Relaxed structures: ThGe2

Biaxial strain was applied to ThGe2 in the (001) plane. Positive strain is tensile. The atoms and the rest of the lattice relaxed, so that the only stress is the imposed one.

ThGe2 (I41/amd), -0.75% biaxial strain in the (001) plane, relaxed in r2SCAN:
{"group": "I4_1/amd", "origin": 2, "cell": {"a": 4.008, "c": 17.028}, "sites": [["Ge", "8e", 0, 0.25, 0.2944], ["Th", "4a", 0, 0.25, 0.875]]}

ThGe2 (I41/amd), -0.75% biaxial strain in the (001) plane, relaxed in PBEsol:
{"group": "I4_1/amd", "origin": 2, "cell": {"a": 3.983, "c": 16.71}, "sites": [["Ge", "8e", 0, 0.25, 0.2948], ["Th", "4a", 0, 0.25, 0.875]]}

ThGe2 (I41/amd), -1.5% biaxial strain in the (001) plane, relaxed in r2SCAN:
{"group": "I4_1/amd", "origin": 2, "cell": {"a": 3.978, "c": 17.174}, "sites": [["Ge", "8e", 0, 0.25, 0.2941], ["Th", "4a", 0, 0.25, 0.875]]}

ThGe2 (I41/amd), -1.5% biaxial strain in the (001) plane, relaxed in PBEsol:
{"group": "I4_1/amd", "origin": 2, "cell": {"a": 3.953, "c": 16.856}, "sites": [["Ge", "8e", 0, 0.25, 0.7946], ["Th", "4b", 0, 0.25, 0.375]]}

ThGe2 (I41/amd), -2.25% biaxial strain in the (001) plane, relaxed in r2SCAN:
{"group": "I4_1/amd", "origin": 2, "cell": {"a": 3.948, "c": 17.334}, "sites": [["Ge", "8e", 0, 0.25, 0.2937], ["Th", "4a", 0, 0.25, 0.875]]}

ThGe2 (I41/amd), -2.25% biaxial strain in the (001) plane, relaxed in PBEsol:
{"group": "I4_1/amd", "origin": 2, "cell": {"a": 3.923, "c": 17.004}, "sites": [["Ge", "8e", 0, 0.25, 0.2943], ["Th", "4a", 0, 0.25, 0.875]]}

ThGe2 (I41/amd), -2.25% biaxial strain in the (001) plane, other dimensions held, relaxed in r2SCAN:
{"group": "I4_1/amd", "origin": 2, "cell": {"a": 3.948, "c": 16.863}, "sites": [["Ge", "8e", 0, 0.25, 0.2939], ["Th", "4a", 0, 0.25, 0.875]]}

ThGe2 (I41/amd), -2.25% biaxial strain in the (001) plane, other dimensions held, relaxed in PBEsol:
{"group": "I4_1/amd", "origin": 2, "cell": {"a": 3.923, "c": 16.562}, "sites": [["Ge", "8e", 0, 0.25, 0.2944], ["Th", "4a", 0, 0.25, 0.875]]}
